Au4In4Te7Se (Cm)

This crystal was built from AuInTe2 (I-42m) by replacing 12.5% of the Te by Se in an ordered pattern.

Structure relaxed by HSE06 in the program VASP. Relaxed separately: r2SCAN (VASP) and the machine-learned potential MACE-MPA-0+D3(BJ).

Computing times, on virtual CPUs of a shared Intel Xeon server
Method | k-points | One run
HSE06 (VASP) | 2×2×2 | 6.5 min on 16 CPUs
r2SCAN (VASP) | 3×3×3 | 5.2 min on 4 CPUs
LAK (VASP) | 3×3×3 | 16 min on 2 CPUs
DD-RSH-CAM (VASP) | 2×2×2 | 4.6 min on 16 CPUs
MACE-MPA-0+D3(BJ) | n/a | under 1 s on 1 CPU
One run is the wall time to compute the 16-atom cell from scratch, at fixed geometry with those k-points, plus any analysis of its bands, orbitals and charges, which differs between methods. One run of DD-RSH-CAM (VASP) leaves out the run for its permittivity. Semilocal runs correct the energies, forces and stresses of HSE06 (VASP) for a coarse k-mesh, and a single run's time leaves them out.

Spin-orbit coupling is left out of the properties listed below, though the crystal holds Te. The HSE06 k-mesh is coarse, which can put its gap about 0.05 eV off.

The crystal is monoclinic (Cm). Its primitive cell in fractional coordinates:
a, b, c = 8.386, 8.386, 8.848 Å; α, β, γ = 89.63°, 89.63°, 63.55°
In 0.0036 0.4936 0.7523
In 0.4978 0.9984 0.2498
In 0.4936 0.0036 0.7523
In 0.9984 0.4978 0.2498
Se 0.1404 0.1404 0.7209
Te 0.6252 0.6252 0.2115
Te 0.5839 0.1618 0.9998
Te 0.0812 0.6588 0.4997
Te 0.1236 0.1236 0.2833
Te 0.6262 0.6262 0.7895
Te 0.1618 0.5839 0.9998
Te 0.6588 0.0812 0.4997
Au 0.3951 0.3951 0.4978
Au 0.8986 0.8986 0.9996
Au 0.1096 0.1096 0.9929
Au 0.6022 0.6022 0.501

Property | Method and value
Band gap (eV) | HSE06 gives 1.78, r2SCAN gives 1.31
Formation energy (eV/atom) | HSE06 gives −0.365, r2SCAN gives −0.350, MACE-MPA-0+D3(BJ) gives −0.179
Volume per atom (Å³) | HSE06 gives 34.82, r2SCAN gives 34.24, MACE-MPA-0+D3(BJ) gives 32.51
Bulk modulus (GPa) | MACE-MPA-0+D3(BJ) gives 29

In HSE06 the gap is indirect; the valence edge is mainly Te p; the conduction edge is mainly In s and Te p. GAM in the program VASP disagrees on the volume per atom, giving 38.73 Å³.

At 0 K, MACE-MPA-0+D3(BJ) finds no imaginary vibration at the zone centre.